Relaxed structures: Ni2AgAl5

In Ni2AgAl5, every Ag atom was replaced by Co, Cu, Rh or Pt. Each began in the structure of Ni2AgAl5, and the atoms and the lattice relaxed within its symmetry.

Ni2AgAl5 (Imm2), unstable to distortion according to a learned potential, relaxed in PBEsol (our DFT code):
{"group": "Imm2", "cell": {"a": 3.684, "b": 3.847, "c": 15.705}, "sites": [["Ag", "2b", 0, 0.5, 0.123], ["Al", "2a", 0, 0, 0.258], ["Al", "2a", 0, 0, 0.7603], ["Al", "2a", 0, 0, 0.9921], ["Al", "2b", 0, 0.5, 0.6189], ["Al", "2b", 0, 0.5, 0.8832], ["Ni", "2a", 0, 0, 0.494], ["Ni", "2b", 0, 0.5, 0.3706]]}

Ni2AgAl5 (Imm2), unstable to distortion according to a learned potential, relaxed in BEEF-vdW (VASP):
{"group": "Imm2", "cell": {"a": 3.729, "b": 3.907, "c": 15.914}, "sites": [["Ag", "2a", 0, 0, 0.1231], ["Al", "2a", 0, 0, 0.6199], ["Al", "2a", 0, 0, 0.8829], ["Al", "2b", 0, 0.5, 0.2585], ["Al", "2b", 0, 0.5, 0.7606], ["Al", "2b", 0, 0.5, 0.9918], ["Ni", "2a", 0, 0, 0.3699], ["Ni", "2b", 0, 0.5, 0.4934]]}

Ni2AgAl5 (Imm2), unstable to distortion according to a learned potential, relaxed in HSE06 (our DFT code):
{"group": "Imm2", "cell": {"a": 3.686, "b": 3.879, "c": 15.785}, "sites": [["Ag", "2a", 0, 0, 0.1226], ["Al", "2a", 0, 0, 0.6198], ["Al", "2a", 0, 0, 0.8838], ["Al", "2b", 0, 0.5, 0.2588], ["Al", "2b", 0, 0.5, 0.761], ["Al", "2b", 0, 0.5, 0.9917], ["Ni", "2a", 0, 0, 0.3687], ["Ni", "2b", 0, 0.5, 0.4935]]}

Ni2CoAl5 (Imm2), relaxed in PBEsol (our DFT code):
{"group": "Imm2", "cell": {"a": 3.551, "b": 3.671, "c": 15.462}, "sites": [["Al", "2a", 0, 0, 0.2515], ["Al", "2a", 0, 0, 0.7516], ["Al", "2a", 0, 0, 0.9974], ["Al", "2b", 0, 0.5, 0.6196], ["Al", "2b", 0, 0.5, 0.8822], ["Co", "2b", 0, 0.5, 0.3685], ["Ni", "2a", 0, 0, 0.5008], ["Ni", "2b", 0, 0.5, 0.1285]]}

Ni2CoAl5 (Imm2), relaxed in BEEF-vdW (VASP):
{"group": "Imm2", "cell": {"a": 3.603, "b": 3.707, "c": 15.608}, "sites": [["Al", "2a", 0, 0, 0.2515], ["Al", "2a", 0, 0, 0.7516], ["Al", "2a", 0, 0, 0.9976], ["Al", "2b", 0, 0.5, 0.62], ["Al", "2b", 0, 0.5, 0.8817], ["Co", "2b", 0, 0.5, 0.3675], ["Ni", "2a", 0, 0, 0.5007], ["Ni", "2b", 0, 0.5, 0.1295]]}

Ni2CoAl5 (Imm2), relaxed in HSE06 (our DFT code):
{"group": "Imm2", "cell": {"a": 3.549, "b": 3.665, "c": 15.527}, "sites": [["Al", "2a", 0, 0, 0.2516], ["Al", "2a", 0, 0, 0.7522], ["Al", "2a", 0, 0, 0.997], ["Al", "2b", 0, 0.5, 0.6197], ["Al", "2b", 0, 0.5, 0.8821], ["Co", "2b", 0, 0.5, 0.367], ["Ni", "2a", 0, 0, 0.5003], ["Ni", "2b", 0, 0.5, 0.1302]]}

Ni2CuAl5 (Imm2), relaxed in PBEsol (our DFT code):
{"group": "Imm2", "cell": {"a": 3.638, "b": 3.741, "c": 15.421}, "sites": [["Al", "2a", 0, 0, 0.6196], ["Al", "2a", 0, 0, 0.8827], ["Al", "2b", 0, 0.5, 0.2525], ["Al", "2b", 0, 0.5, 0.754], ["Al", "2b", 0, 0.5, 0.9968], ["Cu", "2a", 0, 0, 0.124], ["Ni", "2a", 0, 0, 0.3701], ["Ni", "2b", 0, 0.5, 0.5002]]}

Ni2CuAl5 (Imm2), relaxed in BEEF-vdW (VASP):
{"group": "Imm2", "cell": {"a": 3.686, "b": 3.788, "c": 15.597}, "sites": [["Al", "2a", 0, 0, 0.2527], ["Al", "2a", 0, 0, 0.754], ["Al", "2a", 0, 0, 0.9968], ["Al", "2b", 0, 0.5, 0.6203], ["Al", "2b", 0, 0.5, 0.8822], ["Cu", "2b", 0, 0.5, 0.1246], ["Ni", "2a", 0, 0, 0.5001], ["Ni", "2b", 0, 0.5, 0.3694]]}

Ni2CuAl5 (Imm2), relaxed in HSE06 (our DFT code):
{"group": "Imm2", "cell": {"a": 3.651, "b": 3.77, "c": 15.473}, "sites": [["Al", "2a", 0, 0, 0.2534], ["Al", "2a", 0, 0, 0.7549], ["Al", "2a", 0, 0, 0.9962], ["Al", "2b", 0, 0.5, 0.6201], ["Al", "2b", 0, 0.5, 0.8832], ["Cu", "2b", 0, 0.5, 0.1239], ["Ni", "2a", 0, 0, 0.5002], ["Ni", "2b", 0, 0.5, 0.3681]]}

Ni2RhAl5 (Imm2), relaxed in PBEsol (our DFT code):
{"group": "Imm2", "cell": {"a": 3.638, "b": 3.677, "c": 15.654}, "sites": [["Al", "2a", 0, 0, 0.0016], ["Al", "2a", 0, 0, 0.2474], ["Al", "2a", 0, 0, 0.7468], ["Al", "2b", 0, 0.5, 0.6196], ["Al", "2b", 0, 0.5, 0.8838], ["Ni", "2a", 0, 0, 0.5046], ["Ni", "2b", 0, 0.5, 0.1279], ["Rh", "2b", 0, 0.5, 0.3682]]}

Ni2RhAl5 (Imm2), relaxed in BEEF-vdW (VASP):
{"group": "Imm2", "cell": {"a": 3.685, "b": 3.719, "c": 15.819}, "sites": [["Al", "2a", 0, 0, 0.0018], ["Al", "2a", 0, 0, 0.2472], ["Al", "2a", 0, 0, 0.7467], ["Al", "2b", 0, 0.5, 0.6202], ["Al", "2b", 0, 0.5, 0.8836], ["Ni", "2a", 0, 0, 0.5047], ["Ni", "2b", 0, 0.5, 0.1289], ["Rh", "2b", 0, 0.5, 0.3669]]}

Ni2RhAl5 (Imm2), relaxed in HSE06 (our DFT code):
{"group": "Imm2", "cell": {"a": 3.615, "b": 3.686, "c": 15.779}, "sites": [["Al", "2a", 0, 0, 0.6201], ["Al", "2a", 0, 0, 0.884], ["Al", "2b", 0, 0.5, 0.0011], ["Al", "2b", 0, 0.5, 0.2477], ["Al", "2b", 0, 0.5, 0.7468], ["Ni", "2a", 0, 0, 0.1293], ["Ni", "2b", 0, 0.5, 0.5044], ["Rh", "2a", 0, 0, 0.3666]]}

Ni2PtAl5 (Imm2), relaxed in PBEsol (our DFT code):
{"group": "Imm2", "cell": {"a": 3.68, "b": 3.71, "c": 15.625}, "sites": [["Al", "2a", 0, 0, 0.6163], ["Al", "2a", 0, 0, 0.8805], ["Al", "2b", 0, 0.5, 0.2544], ["Al", "2b", 0, 0.5, 0.7548], ["Al", "2b", 0, 0.5, 0.9957], ["Ni", "2a", 0, 0, 0.372], ["Ni", "2b", 0, 0.5, 0.4955], ["Pt", "2a", 0, 0, 0.1307]]}

Ni2PtAl5 (Imm2), relaxed in BEEF-vdW (VASP):
{"group": "Imm2", "cell": {"a": 3.72, "b": 3.753, "c": 15.812}, "sites": [["Al", "2a", 0, 0, 0.2545], ["Al", "2a", 0, 0, 0.755], ["Al", "2a", 0, 0, 0.9955], ["Al", "2b", 0, 0.5, 0.6165], ["Al", "2b", 0, 0.5, 0.8797], ["Ni", "2a", 0, 0, 0.4954], ["Ni", "2b", 0, 0.5, 0.3713], ["Pt", "2b", 0, 0.5, 0.1321]]}

Ni2PtAl5 (Imm2), relaxed in HSE06 (our DFT code):
{"group": "Imm2", "cell": {"a": 3.681, "b": 3.722, "c": 15.658}, "sites": [["Al", "2a", 0, 0, 0.6155], ["Al", "2a", 0, 0, 0.8805], ["Al", "2b", 0, 0.5, 0.254], ["Al", "2b", 0, 0.5, 0.7547], ["Al", "2b", 0, 0.5, 0.9957], ["Ni", "2a", 0, 0, 0.3711], ["Ni", "2b", 0, 0.5, 0.496], ["Pt", "2a", 0, 0, 0.1326]]}

Ni2CuAl5 (Imm2), held on the lattice of Ni2AgAl5, relaxed in r2SCAN (our DFT code):
{"group": "Imm2", "cell": {"a": 3.689, "b": 3.856, "c": 15.675}, "sites": [["Al", "2a", 0, 0, 0.2532], ["Al", "2a", 0, 0, 0.7547], ["Al", "2a", 0, 0, 0.996], ["Al", "2b", 0, 0.5, 0.6198], ["Al", "2b", 0, 0.5, 0.8833], ["Cu", "2b", 0, 0.5, 0.124], ["Ni", "2a", 0, 0, 0.5002], ["Ni", "2b", 0, 0.5, 0.3688]]}

Ni2CuAl5 (Imm2), held on the lattice of Ni2AgAl5, relaxed in PBEsol (our DFT code):
{"group": "Imm2", "cell": {"a": 3.683, "b": 3.847, "c": 15.706}, "sites": [["Al", "2a", 0, 0, 0.2532], ["Al", "2a", 0, 0, 0.7549], ["Al", "2a", 0, 0, 0.9961], ["Al", "2b", 0, 0.5, 0.6196], ["Al", "2b", 0, 0.5, 0.8837], ["Cu", "2b", 0, 0.5, 0.1228], ["Ni", "2a", 0, 0, 0.5001], ["Ni", "2b", 0, 0.5, 0.3695]]}

Ni2CuAl5 (Imm2), held on the lattice of Ni2AgAl5, relaxed in BEEF-vdW (VASP):
{"group": "Imm2", "cell": {"a": 3.729, "b": 3.907, "c": 15.912}, "sites": [["Al", "2a", 0, 0, 0.6205], ["Al", "2a", 0, 0, 0.8832], ["Al", "2b", 0, 0.5, 0.2534], ["Al", "2b", 0, 0.5, 0.7548], ["Al", "2b", 0, 0.5, 0.996], ["Cu", "2a", 0, 0, 0.1237], ["Ni", "2a", 0, 0, 0.3686], ["Ni", "2b", 0, 0.5, 0.4998]]}

Ni2CuAl5 (Imm2), held on the lattice of Ni2AgAl5, relaxed in HSE06 (our DFT code):
{"group": "Imm2", "cell": {"a": 3.689, "b": 3.878, "c": 15.782}, "sites": [["Al", "2a", 0, 0, 0.6204], ["Al", "2a", 0, 0, 0.8843], ["Al", "2b", 0, 0.5, 0.2544], ["Al", "2b", 0, 0.5, 0.7559], ["Al", "2b", 0, 0.5, 0.9957], ["Cu", "2a", 0, 0, 0.1223], ["Ni", "2a", 0, 0, 0.3672], ["Ni", "2b", 0, 0.5, 0.4997]]}
